Tetragonal Sc3PdGaSn from first principles

This crystal was modelled from Sc3PdGa2 (P4/mmm) by replacing 50% of the Ga by Sn in an ordered pattern.

Our DFT code relaxed the cell in r2SCAN, with our DFT code's soft PAW datasets, plane waves to 500 eV, Gaussian smearing of 0.1 eV. A copy was also relaxed with the hybrid HSE06 (our DFT code) and PBEsol (our DFT code).

Computing times, on virtual CPUs of a shared AMD EPYC server
Method | k-points | One run
r2SCAN (our DFT code) | 7×7×7 | 96 s on 1 CPU
PBEsol (our DFT code) | 7×7×7 | 66 s on 1 CPU
OFR2 (VASP) | 7×7×7 | not given
r2SCAN+D3(BJ) (our DFT code) | 7×7×7 | 64 s on 1 CPU
HSE06 (our DFT code) | 7×7×7 | 2.5 min on 16 CPUs
One run is the wall time to compute the 12-atom cell from scratch, at fixed geometry with those k-points, plus any analysis of its bands, orbitals and charges, which differs between methods.

HSE06 tends to make a metal's bands too wide and its moments too large, so a GGA is often nearer to measurement. The density of states is a broadened average over interpolated bands, and can be 20% or more from the value at the Fermi level itself.

The crystal is tetragonal (I4/mmm). Its primitive cell in extended XYZ format, in Å:
12
Lattice="-3.2482 3.2482 0 -3.2482 -3.2482 0 3.2482 0 11.3003" pbc="T T T"
Sc 0 0 0
Sc -3.248 0 0
Sc 0 0 3.989
Sc -3.248 0 3.989
Sc 0 0 7.311
Sc -3.248 0 7.311
Sn -1.624 -1.624 1.991
Sn -1.624 -1.624 9.309
Ga -1.624 1.624 1.998
Ga -1.624 1.624 9.302
Pd -1.624 -1.624 5.65
Pd -1.624 1.624 5.65

At 0 K, PBEsol finds no imaginary vibration at the zone centre, though the machine-learned potential SevenNet-l3i5 finds a vibration that is very soft or unstable. Its r2SCAN energy of mixing from Sc3PdGa2 and Sc3PdSn2 in the P4/mmm structure is +23 meV/atom.

Formation energy (eV/atom): r2SCAN gives −0.707, HSE06 gives −0.743, PBEsol gives −0.707
Volume per atom (Å³): r2SCAN gives 19.87, HSE06 gives 20.03, PBEsol gives 19.29
Bulk modulus (GPa): r2SCAN gives 85, PBEsol gives 86
Density of states within 0.4 eV of E_F (states/eV per atom): r2SCAN gives 0.72, HSE06 gives 0.55, PBEsol gives 0.80

It has no band gap in r2SCAN, and the states at the Fermi level are mainly Sc d. It has none in HSE06 either.